Relaxed structures: RbInBiH

In RbInBiH, one Bi atom in 8 was replaced by Ge, Sb or Te. All runs used one cell of 32 atoms, in which the atoms and the lattice relaxed.

RbInBiH (R3m), relaxed in r2SCAN0:
{"group": "R3m", "cell": {"a": 4.675, "c": 20.221}, "sites": [["Bi", "3a", 0, 0, 0.1975], ["H", "3a", 0, 0, 0.3877], ["In", "3a", 0, 0, 0.4778], ["Rb", "3a", 0, 0, 0.9987]]}

Ge substituting for Bi in RbInBiH (R3m), 1 in 8, relaxed in r2SCAN:
{"group": "R3m", "cell": {"a": 9.276, "c": 40.848}, "sites": [["Bi", "3a", 0, 0, 0.0994], ["Bi", "9b", 0.0092, 0.5046, 0.5984], ["Bi", "9b", 0.1675, 0.3351, 0.4325], ["Ge", "3a", 0, 0, 0.6011], ["H", "3a", 0, 0, 0.1957], ["H", "3a", 0, 0, 0.6925], ["H", "9b", 0.0105, 0.5052, 0.1942], ["H", "9b", 0.1672, 0.3344, 0.0263], ["In", "3a", 0, 0, 0.241], ["In", "3a", 0, 0, 0.7369], ["In", "9b", 0.0311, 0.5155, 0.2395], ["In", "9b", 0.1671, 0.3343, 0.0709], ["Rb", "3a", 0, 0, 0.4994], ["Rb", "3a", 0, 0, 0.9993], ["Rb", "9b", 0.0021, 0.5011, 0.5027], ["Rb", "9b", 0.1693, 0.3386, 0.3291]]}

Ge substituting for Bi in RbInBiH (R3m), 1 in 8, relaxed in PBEsol:
{"group": "R3m", "cell": {"a": 9.203, "c": 40.05}, "sites": [["Bi", "3a", 0, 0, 0.9], ["Bi", "9b", 0.0025, 0.5013, 0.9001], ["Bi", "9b", 0.172, 0.344, 0.7341], ["Ge", "3a", 0, 0, 0.3979], ["H", "3a", 0, 0, 0.309], ["H", "3a", 0, 0, 0.8048], ["H", "9b", 0.0016, 0.5008, 0.3081], ["H", "9b", 0.1718, 0.3436, 0.1401], ["In", "3a", 0, 0, 0.2636], ["In", "3a", 0, 0, 0.7586], ["In", "9b", 0.0013, 0.5007, 0.2626], ["In", "9b", 0.1824, 0.3648, 0.0939], ["Rb", "3a", 0, 0, 0.5006], ["Rb", "3a", 0, 0, 0.9998], ["Rb", "9b", 0.0048, 0.5024, 0.0038], ["Rb", "9b", 0.1675, 0.3351, 0.8302]]}

Ge substituting for Bi in RbInBiH (R3m), 1 in 8, relaxed in HSE06:
{"group": "R3m", "cell": {"a": 9.279, "c": 41.051}, "sites": [["Bi", "3a", 0, 0, 0.099], ["Bi", "9b", 0.0089, 0.5045, 0.5981], ["Bi", "9b", 0.1674, 0.3348, 0.4321], ["Ge", "3a", 0, 0, 0.6015], ["H", "3a", 0, 0, 0.1954], ["H", "3a", 0, 0, 0.6933], ["H", "9b", 0.0121, 0.506, 0.1942], ["H", "9b", 0.1671, 0.3341, 0.0269], ["In", "3a", 0, 0, 0.2403], ["In", "3a", 0, 0, 0.7377], ["In", "9b", 0.0313, 0.5156, 0.239], ["In", "9b", 0.167, 0.334, 0.0715], ["Rb", "3a", 0, 0, 0.0005], ["Rb", "3a", 0, 0, 0.4979], ["Rb", "9b", 0.0021, 0.501, 0.5013], ["Rb", "9b", 0.1691, 0.3382, 0.3307]]}

Sb substituting for Bi in RbInBiH (R3m), 1 in 8, relaxed in r2SCAN:
{"group": "R3m", "cell": {"a": 9.4, "c": 40.409}, "sites": [["Bi", "3a", 0, 0, 0.9009], ["Bi", "9b", 0.1667, 0.3334, 0.2342], ["Bi", "9b", 0.1668, 0.3335, 0.734], ["H", "3a", 0, 0, 0.3065], ["H", "3a", 0, 0, 0.8064], ["H", "9b", 0.0004, 0.5002, 0.3067], ["H", "9b", 0.1683, 0.3365, 0.1395], ["In", "3a", 0, 0, 0.2612], ["In", "3a", 0, 0, 0.761], ["In", "9b", 0.0002, 0.5001, 0.2614], ["In", "9b", 0.1684, 0.3368, 0.0942], ["Rb", "3a", 0, 0, 0.0002], ["Rb", "3a", 0, 0, 0.5007], ["Rb", "9b", 0.0037, 0.5019, 0.001], ["Rb", "9b", 0.1668, 0.3336, 0.8336], ["Sb", "3a", 0, 0, 0.4025]]}

Sb substituting for Bi in RbInBiH (R3m), 1 in 8, relaxed in PBEsol:
{"group": "R3m", "cell": {"a": 9.335, "c": 39.566}, "sites": [["Bi", "3a", 0, 0, 0.9002], ["Bi", "9b", 0.1667, 0.3335, 0.7333], ["Bi", "9b", 0.1668, 0.3336, 0.2335], ["H", "3a", 0, 0, 0.3075], ["H", "3a", 0, 0, 0.8074], ["H", "9b", 0.0004, 0.5002, 0.3079], ["H", "9b", 0.1682, 0.3364, 0.1405], ["In", "3a", 0, 0, 0.2612], ["In", "3a", 0, 0, 0.7611], ["In", "9b", 0.0002, 0.5001, 0.2615], ["In", "9b", 0.1684, 0.3368, 0.0941], ["Rb", "3a", 0, 0, 0.5001], ["Rb", "3a", 0, 0, 0.9999], ["Rb", "9b", 0.004, 0.502, 0.0007], ["Rb", "9b", 0.1668, 0.3337, 0.8332], ["Sb", "3a", 0, 0, 0.4017]]}

Sb substituting for Bi in RbInBiH (R3m), 1 in 8, relaxed in r2SCAN0:
{"group": "R3m", "cell": {"a": 9.326, "c": 40.398}, "sites": [["Bi", "3a", 0, 0, 0.0988], ["Bi", "9b", 0, 0.5, 0.0988], ["Bi", "9b", 0.0002, 0.5001, 0.599], ["H", "3a", 0, 0, 0.194], ["H", "3a", 0, 0, 0.6939], ["H", "9b", 0.003, 0.5015, 0.1942], ["H", "9b", 0.1669, 0.3337, 0.0271], ["In", "3a", 0, 0, 0.239], ["In", "3a", 0, 0, 0.7389], ["In", "9b", 0.0033, 0.5017, 0.2393], ["In", "9b", 0.1668, 0.3335, 0.0721], ["Rb", "3a", 0, 0, 0.4991], ["Rb", "3a", 0, 0, 0.9996], ["Rb", "9b", 0.0004, 0.5002, 0.4995], ["Rb", "9b", 0.1684, 0.3367, 0.3321], ["Sb", "3a", 0, 0, 0.5973]]}

Sb substituting for Bi in RbInBiH (R3m), 1 in 8, relaxed in HSE06:
{"group": "R3m", "cell": {"a": 9.391, "c": 40.661}, "sites": [["Bi", "3a", 0, 0, 0.9013], ["Bi", "9b", 0.1667, 0.3334, 0.2346], ["Bi", "9b", 0.1668, 0.3335, 0.7344], ["H", "3a", 0, 0, 0.3062], ["H", "3a", 0, 0, 0.8061], ["H", "9b", 0.0003, 0.5002, 0.3064], ["H", "9b", 0.1683, 0.3365, 0.1392], ["In", "3a", 0, 0, 0.2612], ["In", "3a", 0, 0, 0.761], ["In", "9b", 0.0002, 0.5001, 0.2613], ["In", "9b", 0.1684, 0.3368, 0.0941], ["Rb", "3a", 0, 0, 0.0001], ["Rb", "3a", 0, 0, 0.5006], ["Rb", "9b", 0.0036, 0.5018, 0.001], ["Rb", "9b", 0.1668, 0.3336, 0.8336], ["Sb", "3a", 0, 0, 0.4028]]}

Te substituting for Bi in RbInBiH (R3m), 1 in 8, spin-polarized, relaxed in r2SCAN:
{"group": "R3m", "cell": {"a": 9.531, "c": 40.106}, "sites": [["Bi", "3a", 0, 0, 0.9015], ["Bi", "9b", 0.004, 0.502, 0.4004], ["Bi", "9b", 0.1668, 0.3335, 0.2347], ["H", "3a", 0, 0, 0.3066], ["H", "3a", 0, 0, 0.8075], ["H", "9b", 0.0011, 0.5006, 0.3066], ["H", "9b", 0.1705, 0.3409, 0.1386], ["In", "3a", 0, 0, 0.2605], ["In", "3a", 0, 0, 0.762], ["In", "9b", 0.0001, 0.5001, 0.2608], ["In", "9b", 0.0107, 0.5054, 0.7599], ["Rb", "3a", 0, 0, 0.5015], ["Rb", "3a", 0, 0, 0.9998], ["Rb", "9b", 0.0007, 0.5004, 0.5018], ["Rb", "9b", 0.0042, 0.5021, 0.0002], ["Te", "3a", 0, 0, 0.405]]}

Te substituting for Bi in RbInBiH (R3m), 1 in 8, spin-polarized, relaxed in PBEsol:
{"group": "R3m", "cell": {"a": 9.441, "c": 39.35}, "sites": [["Bi", "3a", 0, 0, 0.0993], ["Bi", "9b", 0.0007, 0.5004, 0.0994], ["Bi", "9b", 0.1689, 0.3377, 0.9339], ["H", "3a", 0, 0, 0.1914], ["H", "3a", 0, 0, 0.6927], ["H", "9b", 0.006, 0.503, 0.1935], ["H", "9b", 0.1674, 0.3347, 0.0256], ["In", "3a", 0, 0, 0.2378], ["In", "3a", 0, 0, 0.7397], ["In", "9b", 0, 0.5, 0.7391], ["In", "9b", 0.1727, 0.3453, 0.5731], ["Rb", "3a", 0, 0, 0.0007], ["Rb", "3a", 0, 0, 0.499], ["Rb", "9b", 0.1669, 0.3337, 0.8319], ["Rb", "9b", 0.169, 0.338, 0.3337], ["Te", "3a", 0, 0, 0.5951]]}
